Relaxed structures from a DFT study of interstitial B in HfZrO4 (Cmmm)

They can include metastable forms and reference structures, such as a clean host or a free molecule. Learned potentials proposed many of the starting structures, and made any amorphous part.

A periodic cell (BHf12O48Zr12, net moment 1 μB), relaxed in DD-RSH-CAM:
73
Lattice="6.855 -6.8707 0 -6.855 -6.8707 0 0 0 -9.7154" pbc="T T T"
O -1.369 -10.295 -9.698
Hf 0.106 -7.209 -9.665
O -2.094 -6.956 -9.702
O 2.118 -6.825 -9.713
O -1.375 -3.409 -9.711
O 1.208 -9.362 -9.579
Hf -0.176 -0.321 -9.623
O -0.064 -12.539 -8.132
Zr -0.003 -10.362 -8.13
O 3.438 -8.953 -8.095
O -3.493 -8.929 -8.119
Zr 3.395 -6.86 -8.066
Zr -3.328 -6.82 -8.07
O 0.023 -5.651 -8.144
O 3.423 -4.756 -8.106
O -3.499 -4.739 -8.149
Zr -0.059 -3.598 -8.12
O 0.014 -1.429 -8.012
O -0.218 -8.228 -7.92
Hf 0.011 -13.709 -6.468
O -1.346 -10.371 -6.479
O 1.325 -10.352 -6.492
Hf -3.426 -10.294 -6.491
Hf 3.415 -10.286 -6.511
O -4.756 -6.863 -6.519
Hf 0 -6.873 -6.451
O 2.104 -6.873 -6.463
O 4.765 -6.871 -6.476
O -2.127 -6.786 -6.478
O -1.337 -3.51 -6.479
O 1.328 -3.499 -6.496
O -3.433 -8.969 -4.869
O 3.463 -8.96 -4.885
O 0.002 -8.207 -4.853
Zr -3.499 -6.851 -4.881
Zr 3.478 -6.857 -4.86
O -3.443 -4.767 -4.886
O 3.424 -4.76 -4.865
Zr 0.046 -3.464 -4.865
O 0.031 -12.462 -4.826
Zr -0.023 -10.311 -4.824
O 0.007 -5.542 -4.849
O 0.042 -1.343 -4.842
O 1.373 -10.331 -3.296
O -2.07 -6.864 -3.333
O 2.123 -6.869 -3.253
Hf -3.411 -3.439 -3.283
O -1.311 -3.445 -3.274
Hf 0.051 -0.102 -3.26
O -1.314 -10.377 -3.219
Hf -3.389 -10.305 -3.238
O -4.721 -6.874 -3.21
Hf 0.041 -6.849 -3.245
O 4.803 -6.835 -3.205
O 1.335 -3.479 -3.226
O 3.396 -8.962 -1.666
O -0.1 -8.204 -1.731
Zr -3.201 -6.871 -1.703
O -3.25 -4.784 -1.686
O -3.433 -8.953 -1.621
Zr 3.407 -6.85 -1.641
O -0.009 -5.629 -1.574
O 3.422 -4.761 -1.617
Zr -0.066 -3.575 -1.604
O -0.025 -1.382 -1.63
O 0.28 -12.481 -1.463
Zr 0.154 -10.265 -1.504
B 1.408 -12.154 -0.637
O -4.867 -6.493 -0.158
Hf 3.155 -10.259 -0.064
Hf -3.438 -10.294 -0.005
O 4.734 -6.908 -0.011
O 1.296 -3.44 -0.009

A periodic cell (BHf12O48Zr12, charge -1), relaxed in DD-RSH-CAM:
73
Lattice="6.855 -6.8707 0 -6.855 -6.8707 0 0 0 -9.7154" pbc="T T T"
Hf 0.093 -7.201 -9.669
O -2.098 -6.962 -9.706
O 2.12 -6.843 -9.708
O -1.381 -3.459 -9.702
O 1.216 -9.398 -9.606
Hf 6.719 -6.892 -9.603
Zr 0.026 -10.443 -8.163
O 3.445 -8.954 -8.11
O -3.493 -8.933 -8.128
Zr 3.411 -6.868 -8.064
Zr -3.358 -6.825 -8.094
O 0.017 -5.639 -8.14
O 3.432 -4.756 -8.097
O -3.52 -4.739 -8.143
Zr -0.043 -3.549 -8.134
O 0.024 -1.38 -8.092
O -0.218 -12.503 -7.886
O -0.197 -8.244 -7.941
Hf -3.408 -10.293 -6.493
O -1.346 -10.349 -6.47
O 1.333 -10.345 -6.504
Hf 3.42 -10.275 -6.52
O -4.761 -6.891 -6.519
Hf -0.011 -6.897 -6.47
O 2.095 -6.872 -6.471
O -2.135 -6.796 -6.503
O -1.329 -3.485 -6.486
O 1.332 -3.475 -6.497
O 4.737 -6.95 -6.442
Hf -0.004 -0.086 -6.424
O -3.424 -8.972 -4.871
O 3.446 -8.968 -4.886
O -0.001 -8.222 -4.859
Zr -3.493 -6.855 -4.892
Zr 3.448 -6.863 -4.854
O 0.007 -5.559 -4.855
O -3.44 -4.767 -4.894
O 3.421 -4.763 -4.868
Zr 0.059 -3.493 -4.856
O 0.032 -12.492 -4.818
Zr -0.015 -10.352 -4.841
O 0.051 -1.395 -4.802
O 1.377 -10.303 -3.293
O -2.074 -6.869 -3.335
Hf -3.41 -3.443 -3.287
O -1.304 -3.426 -3.277
O -1.307 -10.38 -3.223
Hf -3.385 -10.298 -3.239
O -4.704 -6.913 -3.23
Hf 0.028 -6.866 -3.239
O 2.113 -6.874 -3.24
O 4.786 -6.858 -3.212
O 1.343 -3.482 -3.218
Hf 0.042 -0.119 -3.204
O 0.325 -12.48 -1.659
O 3.404 -8.965 -1.664
O -0.099 -8.22 -1.729
Zr -3.237 -6.84 -1.707
O -3.16 -4.775 -1.717
O -3.427 -8.953 -1.622
Zr 3.412 -6.854 -1.633
O -0.012 -5.624 -1.588
O 3.426 -4.761 -1.628
Zr -0.076 -3.533 -1.587
Zr 0.169 -10.302 -1.507
O -0.031 -1.36 -1.549
B 1.325 -12.066 -0.565
O -4.822 -6.446 -0.154
Hf 3.185 -10.286 -0.084
O -1.372 -10.302 -0.001
O 4.727 -6.816 -0.009
O 1.309 -3.474 -0.014
Hf 3.418 -3.426 -0.012

A periodic cell (BHf12O48Zr12, charge -2, net moment 1 μB), relaxed in DD-RSH-CAM:
73
Lattice="6.855 -6.8707 0 -6.855 -6.8707 0 0 0 -9.7154" pbc="T T T"
O -1.316 -10.367 -9.677
O 4.774 -6.881 -9.659
O -2.122 -6.841 -9.694
O -1.287 -3.539 -9.666
Hf -0.013 -0.025 -9.714
O 0.054 -12.436 -8.097
Zr 0.042 -10.326 -8.097
O -3.423 -8.996 -8.099
O 3.419 -9.025 -8.097
O -0.012 -8.228 -8.096
Zr -3.458 -6.919 -8.097
Zr 3.402 -6.926 -8.096
O 0.044 -5.574 -8.095
O -3.443 -4.827 -8.098
O 3.375 -4.785 -8.097
Zr 0.07 -3.479 -8.097
O 0.03 -1.365 -8.097
O -1.316 -10.361 -6.517
O 1.344 -10.307 -6.451
O -4.768 -6.891 -6.466
Hf -0.009 -6.891 -6.472
O 2.089 -6.916 -6.454
O 4.777 -6.879 -6.535
O -2.12 -6.848 -6.498
Hf -3.395 -3.522 -6.481
O -1.288 -3.536 -6.529
Hf 3.44 -3.462 -6.463
Hf -0.012 -0.027 -6.48
O 1.344 -3.453 -6.446
O 3.727 -9.025 -5.038
O -0.01 -12.437 -4.882
Zr -0.028 -10.316 -4.858
O -3.431 -8.983 -4.86
O -0.186 -8.241 -4.942
O -0.046 -5.567 -4.874
O 3.503 -4.743 -4.883
Zr -0.051 -3.466 -4.854
O -0.013 -1.347 -4.859
Zr 3.475 -6.92 -4.84
Zr -3.42 -6.828 -4.85
O -3.446 -4.749 -4.827
O 2.081 -6.364 -3.262
O 1.299 -10.44 -3.241
O -1.338 -10.322 -3.24
Hf 3.352 -9.991 -3.24
B 2.062 -7.823 -3.228
Hf -6.838 -6.867 -3.239
O -4.763 -6.883 -3.239
O -2.137 -6.912 -3.239
Hf -0.022 -6.914 -3.236
O 4.824 -6.804 -3.238
O 1.307 -3.463 -3.24
Hf 3.403 -3.453 -3.241
O -1.345 -3.415 -3.239
O -3.448 -4.748 -1.652
O -0.011 -12.437 -1.596
Zr -0.028 -10.311 -1.621
O -3.43 -8.984 -1.619
Zr 3.469 -6.917 -1.637
Zr -3.42 -6.829 -1.627
O -0.035 -5.569 -1.605
O 3.494 -4.745 -1.599
Zr -0.049 -3.463 -1.625
O -0.011 -1.347 -1.619
O -0.21 -8.243 -1.526
O 3.731 -9.025 -1.443
O 1.343 -10.303 -0.029
O -4.768 -6.892 -0.012
Hf -0.009 -6.892 -0.002
O 2.087 -6.915 -0.018
Hf -3.394 -3.52 0.001
O 1.344 -3.453 -0.033
Hf 3.44 -3.463 -0.015

A periodic cell (BHf12O48Zr12, charge -3), relaxed in DD-RSH-CAM:
73
Lattice="6.855 -6.8707 0 -6.855 -6.8707 0 0 0 -9.7154" pbc="T T T"
O -1.317 -10.334 -9.663
O 2.059 -6.889 -9.695
Hf 6.817 -6.862 -9.711
O -2.136 -6.789 -9.685
Hf -3.386 -3.478 -9.712
O -1.283 -3.526 -9.651
O 4.771 -6.847 -9.638
O 0.059 -12.397 -8.092
Zr 0.044 -10.291 -8.092
O 3.426 -8.992 -8.092
O -3.426 -8.948 -8.092
O -0.043 -8.199 -8.092
Zr -3.486 -6.874 -8.092
Zr 3.416 -6.882 -8.09
O 0.031 -5.542 -8.092
O -3.461 -4.785 -8.093
O 3.365 -4.736 -8.091
Zr 0.082 -3.449 -8.091
O 0.025 -1.335 -8.092
Hf -3.416 -10.288 -6.452
O -1.317 -10.333 -6.52
O -4.782 -6.858 -6.459
Hf -0.026 -6.862 -6.468
O 2.058 -6.891 -6.484
Hf 6.817 -6.862 -6.472
O -2.136 -6.792 -6.498
O 4.772 -6.847 -6.543
Hf -3.387 -3.479 -6.471
O -1.283 -3.526 -6.532
O 1.345 -10.248 -6.441
O 1.343 -3.409 -6.439
O 3.805 -9.003 -5.034
O -0.019 -12.397 -4.879
Zr -0.033 -10.261 -4.854
O -0.273 -8.213 -4.947
O -0.019 -5.533 -4.873
O 3.488 -4.693 -4.891
O -0.015 -1.313 -4.855
O -3.433 -8.944 -4.848
Zr 3.38 -6.914 -4.816
Zr -3.424 -6.787 -4.835
O -3.47 -4.711 -4.832
Zr -0.065 -3.426 -4.847
Hf -0.025 -13.692 -3.234
O 1.282 -10.399 -3.235
O -1.345 -10.305 -3.234
Hf 3.33 -9.899 -3.233
B 2.068 -7.806 -3.229
Hf 0.042 -6.882 -3.235
O -4.775 -6.843 -3.233
O -2.135 -6.847 -3.234
O 4.809 -6.791 -3.234
O 2.143 -6.259 -3.237
O -1.345 -3.396 -3.234
O 1.296 -3.423 -3.234
Hf 3.392 -3.449 -3.235
Zr 3.38 -6.911 -1.651
O -0.021 -12.397 -1.589
Zr -0.033 -10.259 -1.615
O -3.433 -8.944 -1.62
Zr -3.423 -6.788 -1.633
O -0.018 -5.535 -1.596
O -3.47 -4.71 -1.636
O 3.487 -4.692 -1.578
Zr -0.065 -3.426 -1.621
O -0.015 -1.313 -1.613
O -0.279 -8.214 -1.522
O 3.808 -9.003 -1.435
Hf -3.416 -10.287 -0.015
O 1.344 -10.246 -0.027
O -4.782 -6.858 -0.009
Hf -0.025 -6.863 -0.001
O 1.342 -3.41 -0.029

A periodic cell (BHf12O48Zr12, charge -4, net moment 1 μB), relaxed in DD-RSH-CAM:
73
Lattice="6.855 -6.8707 0 -6.855 -6.8707 0 0 0 -9.7154" pbc="T T T"
O -1.282 -10.315 -9.684
O 1.424 -10.216 -9.704
O 4.721 -6.877 -9.673
O -2.173 -6.793 -9.669
Hf -0.065 -6.784 -9.712
Hf -3.346 -3.534 -9.705
O -1.229 -3.561 -9.644
O 0.027 -12.393 -8.097
Zr 0.028 -10.253 -8.097
O -3.422 -9.012 -8.096
O 3.504 -9.019 -8.097
O -0.061 -8.152 -8.097
Zr -3.507 -6.947 -8.096
Zr 3.391 -6.934 -8.096
O 0.073 -5.507 -8.097
O -3.439 -4.833 -8.097
O 3.4 -4.805 -8.097
Zr 0.141 -3.389 -8.097
O 0.005 -1.316 -8.097
O -1.229 -3.563 -6.55
O -1.282 -10.317 -6.509
O 1.423 -10.217 -6.49
O 2.04 -6.965 -6.463
O -4.809 -6.893 -6.465
O 4.72 -6.877 -6.52
O -2.172 -6.793 -6.524
Hf -0.066 -6.784 -6.483
Hf 6.784 -6.824 -6.454
Hf -3.346 -3.534 -6.488
Hf -3.335 -10.372 -6.436
O 1.389 -3.422 -6.441
O 3.936 -9.076 -5.04
O -0.383 -8.12 -5.009
O -0.034 -12.389 -4.899
O -3.407 -8.998 -4.865
Zr -3.473 -6.859 -4.858
O -3.417 -4.79 -4.871
O 3.439 -4.802 -4.861
O -0.022 -1.296 -4.854
Zr 3.353 -7.109 -4.825
O -0.027 -5.534 -4.843
Zr -0.022 -3.41 -4.841
Zr 0.189 -10.083 -4.741
Hf -0.044 -13.591 -3.24
O 1.42 -10.821 -3.24
O -1.313 -10.32 -3.24
Hf 3.35 -10.073 -3.239
B 1.918 -8.216 -3.238
Hf -0.107 -6.993 -3.239
O -4.796 -6.893 -3.239
O -2.181 -6.88 -3.24
O 4.732 -6.86 -3.239
O 1.988 -6.659 -3.237
O -1.301 -3.456 -3.239
Hf 3.485 -3.518 -3.24
O 1.338 -3.427 -3.239
Zr 0.19 -10.082 -1.738
Zr 3.355 -7.109 -1.652
O -0.035 -12.388 -1.58
O -3.407 -9 -1.614
Zr -3.471 -6.859 -1.62
O -0.028 -5.533 -1.634
O -3.417 -4.79 -1.607
O 3.44 -4.8 -1.618
Zr -0.023 -3.41 -1.638
O -0.022 -1.296 -1.624
O -0.387 -8.12 -1.469
O 3.936 -9.076 -1.44
Hf -3.334 -10.372 -0.041
O 2.041 -6.963 -0.015
O -4.809 -6.893 -0.014
Hf 6.785 -6.824 -0.024
O 1.39 -3.422 -0.038

A periodic cell (BHf12O48Zr12, charge -5), relaxed in DD-RSH-CAM:
73
Lattice="6.855 -6.8707 0 -6.855 -6.8707 0 0 0 -9.7154" pbc="T T T"
O -1.297 -10.306 -9.681
O 1.433 -10.213 -9.668
O 4.724 -6.875 -9.673
O -2.174 -6.796 -9.669
Hf -0.054 -6.766 -9.713
Hf -3.361 -3.533 -9.705
O -1.224 -3.562 -9.635
O 0.021 -12.387 -8.097
Zr 0.006 -10.241 -8.096
O -3.43 -9.015 -8.097
O 3.518 -9.013 -8.096
O -0.068 -8.136 -8.097
Zr -3.497 -6.953 -8.097
Zr 3.396 -6.931 -8.096
O 0.073 -5.494 -8.097
O -3.419 -4.834 -8.096
O 3.396 -4.805 -8.097
Zr 0.139 -3.373 -8.097
O 0.005 -1.307 -8.097
O -1.225 -3.564 -6.559
O -1.298 -10.307 -6.513
O 1.433 -10.215 -6.527
O 2.035 -6.971 -6.473
O -4.807 -6.893 -6.47
O 4.725 -6.876 -6.52
O -2.174 -6.797 -6.524
Hf -0.055 -6.764 -6.481
Hf 6.779 -6.811 -6.452
Hf -3.361 -3.532 -6.487
Hf -3.334 -10.381 -6.431
O 1.386 -3.42 -6.437
O 3.982 -9.074 -5.05
O -0.386 -8.107 -5.027
O -0.023 -12.383 -4.906
O -3.408 -8.998 -4.863
Zr -3.482 -6.861 -4.863
O -3.415 -4.799 -4.884
O 3.425 -4.807 -4.856
O -0.016 -1.289 -4.853
Zr 3.351 -7.157 -4.802
O -0.034 -5.526 -4.842
Zr -0.032 -3.404 -4.838
Zr 0.232 -10.036 -4.711
Hf -0.043 -13.557 -3.239
O 1.434 -10.872 -3.238
O -1.307 -10.332 -3.24
Hf 3.333 -10.067 -3.239
B 1.887 -8.288 -3.239
Hf -0.139 -7.024 -3.24
O -4.796 -6.896 -3.239
O -2.193 -6.883 -3.24
O 4.744 -6.817 -3.239
O 1.942 -6.726 -3.239
O -1.3 -3.458 -3.239
Hf 3.5 -3.536 -3.239
O 1.336 -3.426 -3.239
Zr 0.23 -10.036 -1.767
Zr 3.351 -7.159 -1.676
O -0.025 -12.382 -1.572
O -3.408 -8.998 -1.616
Zr -3.48 -6.861 -1.615
O -0.034 -5.526 -1.636
O -3.414 -4.799 -1.594
O 3.425 -4.806 -1.623
Zr -0.031 -3.404 -1.64
O -0.017 -1.289 -1.625
O -0.39 -8.107 -1.452
O 3.979 -9.075 -1.428
Hf -3.333 -10.381 -0.048
O 2.036 -6.971 -0.005
O -4.807 -6.893 -0.008
Hf 6.779 -6.812 -0.027
O 1.387 -3.421 -0.041

A periodic cell (BHf12O48Zr12, charge +2, net moment 1 μB), relaxed in DD-RSH-CAM:
73
Lattice="6.855 -6.8707 0 -6.855 -6.8707 0 0 0 -9.7154" pbc="T T T"
O 2.091 -6.871 -9.71
Hf 0.014 -6.847 -9.701
O 1.305 -3.456 -9.711
Hf 3.399 -3.491 -9.701
Hf 6.721 -6.987 -9.634
Hf -3.288 -3.34 -9.631
Zr -0.02 -10.333 -8.16
O -0.057 -12.467 -8.097
O 3.365 -8.969 -8.102
O -3.487 -8.937 -8.15
O 0.031 -8.204 -8.117
Zr -3.377 -6.829 -8.071
Zr 3.369 -6.824 -8.055
O 0.006 -5.555 -8.079
O 3.363 -4.763 -8.063
O -3.351 -4.744 -8.076
O 0.042 -1.349 -8.093
Zr 0.048 -3.486 -8.048
Hf 0.007 -13.712 -6.461
O -1.359 -10.272 -6.506
O 1.321 -10.312 -6.459
Hf -3.422 -10.247 -6.481
O -2.101 -6.88 -6.51
Hf 0.018 -6.923 -6.474
O 4.762 -6.894 -6.491
O -4.746 -6.849 -6.495
O -1.345 -3.41 -6.482
Hf 3.382 -10.322 -6.449
O 2.109 -6.89 -6.439
O 1.309 -3.422 -6.443
Zr -0.032 -10.303 -4.873
Zr -3.442 -6.873 -4.883
Zr 3.498 -6.856 -4.853
O -0.009 -5.54 -4.883
O 3.437 -4.765 -4.885
O 0.007 -12.425 -4.839
O -3.42 -8.97 -4.847
O 3.444 -8.978 -4.825
O -0.03 -8.188 -4.846
O -3.449 -4.763 -4.839
Zr -0.069 -3.446 -4.849
O -0.006 -1.32 -4.827
Hf 3.341 -10.265 -3.265
O 1.297 -10.235 -3.274
Hf -6.792 -6.915 -3.262
O -4.713 -6.949 -3.252
O 2.123 -6.881 -3.259
Hf 0.056 -6.82 -3.274
Hf 3.41 -3.493 -3.271
O 1.304 -3.435 -3.254
O -1.37 -10.325 -3.213
O -2.075 -6.837 -3.246
O 4.803 -6.824 -3.182
O -1.386 -3.483 -3.188
Zr -3.29 -7.037 -1.7
Zr -0.066 -10.157 -1.59
O -3.459 -9.011 -1.607
O 3.399 -9.016 -1.584
O -0.007 -8.144 -1.633
Zr 3.397 -6.867 -1.629
O 0.006 -5.534 -1.621
O -3.852 -4.882 -1.557
O 3.356 -4.791 -1.634
Zr 0.03 -3.447 -1.639
O -0.007 -1.307 -1.6
O 0.468 -12.363 -1.539
B -5.111 -5.197 -0.83
O 1.469 -10.822 -0.078
O -4.825 -6.468 -0.094
O -1.422 -10.48 -0.035
O -2.113 -6.873 -0.023
O 4.729 -6.877 0
O -1.316 -3.449 -0.003
